Relaxed structures: PdNi4AlP

In PdNi4AlP, one Pd atom in 4 was replaced by Co, Cu or Pt. All runs used one cell of 28 atoms, in which the atoms and the lattice relaxed.

PdNi4AlP (P4/mmm), relaxed in SOGGA (VASP):
{"group": "P4/mmm", "cell": {"a": 3.604, "c": 6.301}, "sites": [["Al", "1c", 0.5, 0.5, 0], ["Ni", "4i", 0, 0.5, 0.2979], ["P", "1b", 0, 0, 0.5], ["Pd", "1a", 0, 0, 0]]}

PdNi4AlP (P4/mmm), relaxed in HSEsol (our DFT code):
{"group": "P4/mmm", "cell": {"a": 3.575, "c": 6.307}, "sites": [["Al", "1c", 0.5, 0.5, 0], ["Ni", "4i", 0, 0.5, 0.299], ["P", "1b", 0, 0, 0.5], ["Pd", "1a", 0, 0, 0]]}

Co substituting for Pd in PdNi4AlP (P4/mmm), 1 in 4, relaxed in r2SCAN (our DFT code):
{"group": "I4/mmm", "cell": {"a": 7.196, "c": 12.661}, "sites": [["Al", "8h", 0.2437, 0.2437, 0], ["Co", "2a", 0, 0, 0], ["Ni", "16n", 0, 0.2469, 0.1464], ["Ni", "16n", 0, 0.2504, 0.3505], ["P", "4d", 0, 0.5, 0.25], ["P", "4e", 0, 0, 0.2492], ["Pd", "2b", 0, 0, 0.5], ["Pd", "4c", 0, 0.5, 0]]}

Co substituting for Pd in PdNi4AlP (P4/mmm), 1 in 4, relaxed in PBEsol (our DFT code):
{"group": "I4/mmm", "cell": {"a": 7.183, "c": 12.606}, "sites": [["Al", "8h", 0.2441, 0.2441, 0], ["Co", "2a", 0, 0, 0], ["Ni", "16n", 0, 0.2472, 0.1466], ["Ni", "16n", 0, 0.2504, 0.3506], ["P", "4d", 0, 0.5, 0.25], ["P", "4e", 0, 0, 0.2492], ["Pd", "2b", 0, 0, 0.5], ["Pd", "4c", 0, 0.5, 0]]}

Co substituting for Pd in PdNi4AlP (P4/mmm), 1 in 4, relaxed in SOGGA (VASP):
{"group": "I4/mmm", "cell": {"a": 7.17, "c": 12.555}, "sites": [["Al", "8h", 0.2442, 0.2442, 0], ["Co", "2a", 0, 0, 0], ["Ni", "16n", 0, 0.2473, 0.1467], ["Ni", "16n", 0, 0.2503, 0.3507], ["P", "4d", 0, 0.5, 0.25], ["P", "4e", 0, 0, 0.2492], ["Pd", "2b", 0, 0, 0.5], ["Pd", "4c", 0, 0.5, 0]]}

Co substituting for Pd in PdNi4AlP (P4/mmm), 1 in 4, relaxed in r2SCAN+SOC (our DFT code):
{"group": "I4/mmm", "cell": {"a": 7.194, "c": 12.667}, "sites": [["Al", "8h", 0.2436, 0.2436, 0], ["Co", "2a", 0, 0, 0], ["Ni", "16n", 0, 0.2468, 0.1465], ["Ni", "16n", 0, 0.2504, 0.3505], ["P", "4d", 0, 0.5, 0.25], ["P", "4e", 0, 0, 0.2493], ["Pd", "2b", 0, 0, 0.5], ["Pd", "4c", 0, 0.5, 0]]}

Co substituting for Pd in PdNi4AlP (P4/mmm), 1 in 4, relaxed in HSE06 (our DFT code):
{"group": "I4/mmm", "cell": {"a": 7.168, "c": 12.689}, "sites": [["Al", "8h", 0.2423, 0.2423, 0], ["Co", "2a", 0, 0, 0], ["Ni", "16n", 0, 0.2473, 0.1469], ["Ni", "16n", 0, 0.2502, 0.3497], ["P", "4d", 0, 0.5, 0.25], ["P", "4e", 0, 0, 0.2487], ["Pd", "2b", 0, 0, 0.5], ["Pd", "4c", 0, 0.5, 0]]}

Co substituting for Pd in PdNi4AlP (P4/mmm), 1 in 4, relaxed in HSEsol (our DFT code):
{"group": "I4/mmm", "cell": {"a": 7.109, "c": 12.561}, "sites": [["Al", "8h", 0.2424, 0.2424, 0], ["Co", "2a", 0, 0, 0], ["Ni", "16n", 0, 0.2473, 0.1469], ["Ni", "16n", 0, 0.2502, 0.3499], ["P", "4d", 0, 0.5, 0.25], ["P", "4e", 0, 0, 0.2489], ["Pd", "2b", 0, 0, 0.5], ["Pd", "4c", 0, 0.5, 0]]}

Cu substituting for Pd in PdNi4AlP (P4/mmm), 1 in 4, relaxed in r2SCAN (our DFT code):
{"group": "I4/mmm", "cell": {"a": 7.235, "c": 12.599}, "sites": [["Al", "8h", 0.2495, 0.2495, 0], ["Cu", "2a", 0, 0, 0], ["Ni", "16n", 0, 0.2473, 0.1458], ["Ni", "16n", 0, 0.2506, 0.3502], ["P", "4d", 0, 0.5, 0.25], ["P", "4e", 0, 0, 0.2493], ["Pd", "2b", 0, 0, 0.5], ["Pd", "4c", 0, 0.5, 0]]}

Cu substituting for Pd in PdNi4AlP (P4/mmm), 1 in 4, relaxed in PBEsol (our DFT code):
{"group": "I4/mmm", "cell": {"a": 7.221, "c": 12.542}, "sites": [["Al", "8h", 0.2496, 0.2496, 0], ["Cu", "2a", 0, 0, 0], ["Ni", "16n", 0, 0.2475, 0.146], ["Ni", "16n", 0, 0.2505, 0.3502], ["P", "4d", 0, 0.5, 0.25], ["P", "4e", 0, 0, 0.2493], ["Pd", "2b", 0, 0, 0.5], ["Pd", "4c", 0, 0.5, 0]]}

Cu substituting for Pd in PdNi4AlP (P4/mmm), 1 in 4, relaxed in SOGGA (VASP):
{"group": "I4/mmm", "cell": {"a": 7.209, "c": 12.49}, "sites": [["Al", "8h", 0.2497, 0.2497, 0], ["Cu", "2a", 0, 0, 0], ["Ni", "16n", 0, 0.2476, 0.1461], ["Ni", "16n", 0, 0.2505, 0.3504], ["P", "4d", 0, 0.5, 0.25], ["P", "4e", 0, 0, 0.2494], ["Pd", "2b", 0, 0, 0.5], ["Pd", "4c", 0, 0.5, 0]]}

Cu substituting for Pd in PdNi4AlP (P4/mmm), 1 in 4, relaxed in r2SCAN+SOC (our DFT code):
{"group": "I4/mmm", "cell": {"a": 7.236, "c": 12.596}, "sites": [["Al", "8h", 0.2495, 0.2495, 0], ["Cu", "2a", 0, 0, 0], ["Ni", "16n", 0, 0.2473, 0.1458], ["Ni", "16n", 0, 0.2506, 0.3502], ["P", "4d", 0, 0.5, 0.25], ["P", "4e", 0, 0, 0.2493], ["Pd", "2b", 0, 0, 0.5], ["Pd", "4c", 0, 0.5, 0]]}

Cu substituting for Pd in PdNi4AlP (P4/mmm), 1 in 4, relaxed in HSE06 (our DFT code):
{"group": "I4/mmm", "cell": {"a": 7.216, "c": 12.622}, "sites": [["Al", "8h", 0.2495, 0.2495, 0.5], ["Cu", "2a", 0, 0, 0], ["Ni", "16n", 0, 0.2474, 0.1464], ["Ni", "16n", 0, 0.2507, 0.3495], ["P", "4d", 0, 0.5, 0.25], ["P", "4e", 0, 0, 0.2491], ["Pd", "2b", 0, 0, 0.5], ["Pd", "4c", 0, 0.5, 0]]}

Cu substituting for Pd in PdNi4AlP (P4/mmm), 1 in 4, relaxed in HSEsol (our DFT code):
{"group": "I4/mmm", "cell": {"a": 7.156, "c": 12.494}, "sites": [["Al", "8h", 0.2498, 0.2498, 0.5], ["Cu", "2a", 0, 0, 0], ["Ni", "16n", 0, 0.2474, 0.1464], ["Ni", "16n", 0, 0.2506, 0.3496], ["P", "4d", 0, 0.5, 0.25], ["P", "4e", 0, 0, 0.2492], ["Pd", "2b", 0, 0, 0.5], ["Pd", "4c", 0, 0.5, 0]]}

Pt substituting for Pd in PdNi4AlP (P4/mmm), 1 in 4, relaxed in r2SCAN (our DFT code):
{"group": "I4/mmm", "cell": {"a": 7.237, "c": 12.733}, "sites": [["Al", "8h", 0.25, 0.25, 0.5], ["Ni", "16n", 0, 0.2493, 0.1493], ["Ni", "16n", 0, 0.2506, 0.3513], ["P", "4d", 0, 0.5, 0.25], ["P", "4e", 0, 0, 0.2518], ["Pd", "2b", 0, 0, 0.5], ["Pd", "4c", 0, 0.5, 0], ["Pt", "2a", 0, 0, 0]]}

Pt substituting for Pd in PdNi4AlP (P4/mmm), 1 in 4, relaxed in PBEsol (our DFT code):
{"group": "I4/mmm", "cell": {"a": 7.223, "c": 12.672}, "sites": [["Al", "8h", 0.2498, 0.2498, 0.5], ["Ni", "16n", 0, 0.2494, 0.1494], ["Ni", "16n", 0, 0.2505, 0.3512], ["P", "4d", 0, 0.5, 0.25], ["P", "4e", 0, 0, 0.2516], ["Pd", "2b", 0, 0, 0.5], ["Pd", "4c", 0, 0.5, 0], ["Pt", "2a", 0, 0, 0]]}

Pt substituting for Pd in PdNi4AlP (P4/mmm), 1 in 4, relaxed in SOGGA (VASP):
{"group": "I4/mmm", "cell": {"a": 7.211, "c": 12.614}, "sites": [["Al", "8h", 0.2498, 0.2498, 0.5], ["Ni", "16n", 0, 0.2494, 0.1492], ["Ni", "16n", 0, 0.2505, 0.3512], ["P", "4d", 0, 0.5, 0.25], ["P", "4e", 0, 0, 0.2515], ["Pd", "2b", 0, 0, 0.5], ["Pd", "4c", 0, 0.5, 0], ["Pt", "2a", 0, 0, 0]]}

Pt substituting for Pd in PdNi4AlP (P4/mmm), 1 in 4, relaxed in r2SCAN+SOC (our DFT code):
{"group": "I4/mmm", "cell": {"a": 7.238, "c": 12.726}, "sites": [["Al", "8h", 0.25, 0.25, 0], ["Ni", "16n", 0, 0.2492, 0.1492], ["Ni", "16n", 0, 0.2506, 0.3513], ["P", "4d", 0, 0.5, 0.25], ["P", "4e", 0, 0, 0.2518], ["Pd", "2b", 0, 0, 0.5], ["Pd", "4c", 0, 0.5, 0], ["Pt", "2a", 0, 0, 0]]}

Pt substituting for Pd in PdNi4AlP (P4/mmm), 1 in 4, relaxed in HSE06 (our DFT code):
{"group": "I4/mmm", "cell": {"a": 7.213, "c": 12.753}, "sites": [["Al", "8h", 0.25, 0.25, 0.5], ["Ni", "16n", 0, 0.2494, 0.1497], ["Ni", "16n", 0, 0.2504, 0.3506], ["P", "4d", 0, 0.5, 0.25], ["P", "4e", 0, 0, 0.2513], ["Pd", "2b", 0, 0, 0.5], ["Pd", "4c", 0, 0.5, 0], ["Pt", "2a", 0, 0, 0]]}

Pt substituting for Pd in PdNi4AlP (P4/mmm), 1 in 4, relaxed in HSEsol (our DFT code):
{"group": "I4/mmm", "cell": {"a": 7.155, "c": 12.622}, "sites": [["Al", "8h", 0.2497, 0.2497, 0.5], ["Ni", "16n", 0, 0.2495, 0.1496], ["Ni", "16n", 0, 0.2504, 0.3506], ["P", "4d", 0, 0.5, 0.25], ["P", "4e", 0, 0, 0.2512], ["Pd", "2b", 0, 0, 0.5], ["Pd", "4c", 0, 0.5, 0], ["Pt", "2a", 0, 0, 0]]}
